Relaxed structures: InGa2TeSe2

Biaxial strain was applied to InGa2TeSe2 in the (0001) plane. Positive strain is tensile. Indices refer to the conventional cell of the ordered crystal (P3m1). The atoms and the rest of the lattice relaxed, so that the only stress is the imposed one.

InGa2TeSe2 (P3m1), +1.2% biaxial strain in the (0001) plane, relaxed in r2SCAN+D3(BJ):
{"group": "P3m1", "cell": {"a": 4.001, "c": 24.699}, "sites": [["Ga", "1a", 0, 0, 0.3816], ["Ga", "1b", "1/3", "2/3", 0.0554], ["Ga", "1b", "1/3", "2/3", 0.9569], ["Ga", "1c", "2/3", "1/3", 0.6126], ["In", "1a", 0, 0, 0.276], ["In", "1c", "2/3", "1/3", 0.7186], ["Se", "1a", 0, 0, 0.0974], ["Se", "1b", "1/3", "2/3", 0.57], ["Se", "1b", "1/3", "2/3", 0.77], ["Se", "1c", "2/3", "1/3", 0.2246], ["Te", "1a", 0, 0, 0.905], ["Te", "1c", "2/3", "1/3", 0.4338]]}

InGa2TeSe2 (P3m1), +1.2% biaxial strain in the (0001) plane, relaxed in rVV10:
{"group": "P3m1", "cell": {"a": 4.1, "c": 24.466}, "sites": [["Ga", "1a", 0, 0, 0.3831], ["Ga", "1b", "1/3", "2/3", 0.0569], ["Ga", "1b", "1/3", "2/3", 0.9554], ["Ga", "1c", "2/3", "1/3", 0.6111], ["In", "1a", 0, 0, 0.2744], ["In", "1c", "2/3", "1/3", 0.7203], ["Se", "1a", 0, 0, 0.1003], ["Se", "1b", "1/3", "2/3", 0.5672], ["Se", "1b", "1/3", "2/3", 0.773], ["Se", "1c", "2/3", "1/3", 0.2217], ["Te", "1a", 0, 0, 0.9021], ["Te", "1c", "2/3", "1/3", 0.4365]]}

InGa2TeSe2 (P3m1), +1.2% biaxial strain in the (0001) plane, relaxed in HSE06+D3(BJ):
{"group": "P3m1", "cell": {"a": 3.962, "c": 24.012}, "sites": [["Ga", "1a", 0, 0, 0.3833], ["Ga", "1b", "1/3", "2/3", 0.0561], ["Ga", "1b", "1/3", "2/3", 0.955], ["Ga", "1c", "2/3", "1/3", 0.6115], ["In", "1a", 0, 0, 0.2754], ["In", "1c", "2/3", "1/3", 0.7199], ["Se", "1a", 0, 0, 0.0995], ["Se", "1b", "1/3", "2/3", 0.5674], ["Se", "1b", "1/3", "2/3", 0.7728], ["Se", "1c", "2/3", "1/3", 0.2225], ["Te", "1a", 0, 0, 0.9014], ["Te", "1c", "2/3", "1/3", 0.4371]]}

InGa2TeSe2 (P3m1), +2.4% biaxial strain in the (0001) plane, relaxed in r2SCAN+D3(BJ):
{"group": "P3m1", "cell": {"a": 4.049, "c": 24.477}, "sites": [["Ga", "1a", 0, 0, 0.3821], ["Ga", "1b", "1/3", "2/3", 0.056], ["Ga", "1b", "1/3", "2/3", 0.9565], ["Ga", "1c", "2/3", "1/3", 0.612], ["In", "1a", 0, 0, 0.2754], ["In", "1c", "2/3", "1/3", 0.7191], ["Se", "1a", 0, 0, 0.0975], ["Se", "1b", "1/3", "2/3", 0.57], ["Se", "1b", "1/3", "2/3", 0.7698], ["Se", "1c", "2/3", "1/3", 0.2247], ["Te", "1a", 0, 0, 0.9051], ["Te", "1c", "2/3", "1/3", 0.4338]]}

InGa2TeSe2 (P3m1), +2.4% biaxial strain in the (0001) plane, relaxed in rVV10:
{"group": "P3m1", "cell": {"a": 4.149, "c": 24.234}, "sites": [["Ga", "1a", 0, 0, 0.3837], ["Ga", "1b", "1/3", "2/3", 0.0576], ["Ga", "1b", "1/3", "2/3", 0.9549], ["Ga", "1c", "2/3", "1/3", 0.6104], ["In", "1a", 0, 0, 0.2738], ["In", "1c", "2/3", "1/3", 0.7208], ["Se", "1a", 0, 0, 0.1004], ["Se", "1b", "1/3", "2/3", 0.567], ["Se", "1b", "1/3", "2/3", 0.7728], ["Se", "1c", "2/3", "1/3", 0.2218], ["Te", "1a", 0, 0, 0.9021], ["Te", "1c", "2/3", "1/3", 0.4367]]}

InGa2TeSe2 (P3m1), +2.4% biaxial strain in the (0001) plane, relaxed in HSE06+D3(BJ):
{"group": "P3m1", "cell": {"a": 4.009, "c": 23.807}, "sites": [["Ga", "1a", 0, 0, 0.3839], ["Ga", "1b", "1/3", "2/3", 0.0567], ["Ga", "1b", "1/3", "2/3", 0.9547], ["Ga", "1c", "2/3", "1/3", 0.6108], ["In", "1a", 0, 0, 0.2748], ["In", "1c", "2/3", "1/3", 0.7203], ["Se", "1a", 0, 0, 0.0995], ["Se", "1b", "1/3", "2/3", 0.5674], ["Se", "1b", "1/3", "2/3", 0.7725], ["Se", "1c", "2/3", "1/3", 0.2227], ["Te", "1a", 0, 0, 0.9016], ["Te", "1c", "2/3", "1/3", 0.4372]]}

InGa2TeSe2 (P3m1), +3.6% biaxial strain in the (0001) plane, relaxed in r2SCAN+D3(BJ):
{"group": "P3m1", "cell": {"a": 4.096, "c": 24.248}, "sites": [["Ga", "1a", 0, 0, 0.3826], ["Ga", "1b", "1/3", "2/3", 0.0567], ["Ga", "1b", "1/3", "2/3", 0.9562], ["Ga", "1c", "2/3", "1/3", 0.6113], ["In", "1a", 0, 0, 0.2748], ["In", "1c", "2/3", "1/3", 0.7195], ["Se", "1a", 0, 0, 0.0976], ["Se", "1b", "1/3", "2/3", 0.5699], ["Se", "1b", "1/3", "2/3", 0.7696], ["Se", "1c", "2/3", "1/3", 0.2248], ["Te", "1a", 0, 0, 0.9052], ["Te", "1c", "2/3", "1/3", 0.4339]]}

InGa2TeSe2 (P3m1), +3.6% biaxial strain in the (0001) plane, relaxed in rVV10:
{"group": "P3m1", "cell": {"a": 4.197, "c": 23.998}, "sites": [["Ga", "1a", 0, 0, 0.3843], ["Ga", "1b", "1/3", "2/3", 0.0584], ["Ga", "1b", "1/3", "2/3", 0.9545], ["Ga", "1c", "2/3", "1/3", 0.6096], ["In", "1a", 0, 0, 0.2731], ["In", "1c", "2/3", "1/3", 0.7212], ["Se", "1a", 0, 0, 0.1005], ["Se", "1b", "1/3", "2/3", 0.5669], ["Se", "1b", "1/3", "2/3", 0.7726], ["Se", "1c", "2/3", "1/3", 0.2219], ["Te", "1a", 0, 0, 0.9021], ["Te", "1c", "2/3", "1/3", 0.4369]]}

InGa2TeSe2 (P3m1), +3.6% biaxial strain in the (0001) plane, relaxed in HSE06+D3(BJ):
{"group": "P3m1", "cell": {"a": 4.056, "c": 23.582}, "sites": [["Ga", "1a", 0, 0, 0.3844], ["Ga", "1b", "1/3", "2/3", 0.0575], ["Ga", "1b", "1/3", "2/3", 0.9543], ["Ga", "1c", "2/3", "1/3", 0.61], ["In", "1a", 0, 0, 0.2742], ["In", "1c", "2/3", "1/3", 0.7207], ["Se", "1a", 0, 0, 0.0996], ["Se", "1b", "1/3", "2/3", 0.5672], ["Se", "1b", "1/3", "2/3", 0.7722], ["Se", "1c", "2/3", "1/3", 0.2228], ["Te", "1a", 0, 0, 0.9017], ["Te", "1c", "2/3", "1/3", 0.4373]]}

InGa2TeSe2 (P3m1), +3.6% biaxial strain in the (0001) plane, other dimensions held, relaxed in r2SCAN+D3(BJ):
{"group": "P3m1", "cell": {"a": 4.096, "c": 24.915}, "sites": [["Ga", "1a", 0, 0, 0.381], ["Ga", "1b", "1/3", "2/3", 0.0557], ["Ga", "1b", "1/3", "2/3", 0.9575], ["Ga", "1c", "2/3", "1/3", 0.6127], ["In", "1a", 0, 0, 0.2757], ["In", "1c", "2/3", "1/3", 0.7184], ["Se", "1a", 0, 0, 0.0959], ["Se", "1b", "1/3", "2/3", 0.572], ["Se", "1b", "1/3", "2/3", 0.7674], ["Se", "1c", "2/3", "1/3", 0.2267], ["Te", "1a", 0, 0, 0.9077], ["Te", "1c", "2/3", "1/3", 0.4313]]}

InGa2TeSe2 (P3m1), +3.6% biaxial strain in the (0001) plane, other dimensions held, relaxed in rVV10:
{"group": "P3m1", "cell": {"a": 4.197, "c": 24.695}, "sites": [["Ga", "1a", 0, 0, 0.3829], ["Ga", "1b", "1/3", "2/3", 0.057], ["Ga", "1b", "1/3", "2/3", 0.9554], ["Ga", "1c", "2/3", "1/3", 0.6112], ["In", "1a", 0, 0, 0.2743], ["In", "1c", "2/3", "1/3", 0.7202], ["Se", "1a", 0, 0, 0.0985], ["Se", "1b", "1/3", "2/3", 0.5691], ["Se", "1b", "1/3", "2/3", 0.7706], ["Se", "1c", "2/3", "1/3", 0.224], ["Te", "1a", 0, 0, 0.9041], ["Te", "1c", "2/3", "1/3", 0.4346]]}

InGa2TeSe2 (P3m1), +3.6% biaxial strain in the (0001) plane, other dimensions held, relaxed in HSE06+D3(BJ):
{"group": "P3m1", "cell": {"a": 4.056, "c": 24.213}, "sites": [["Ga", "1a", 0, 0, 0.3834], ["Ga", "1b", "1/3", "2/3", 0.0558], ["Ga", "1b", "1/3", "2/3", 0.9549], ["Ga", "1c", "2/3", "1/3", 0.6116], ["In", "1a", 0, 0, 0.2756], ["In", "1c", "2/3", "1/3", 0.7198], ["Se", "1a", 0, 0, 0.0973], ["Se", "1b", "1/3", "2/3", 0.5694], ["Se", "1b", "1/3", "2/3", 0.7703], ["Se", "1c", "2/3", "1/3", 0.2251], ["Te", "1a", 0, 0, 0.9033], ["Te", "1c", "2/3", "1/3", 0.4353]]}
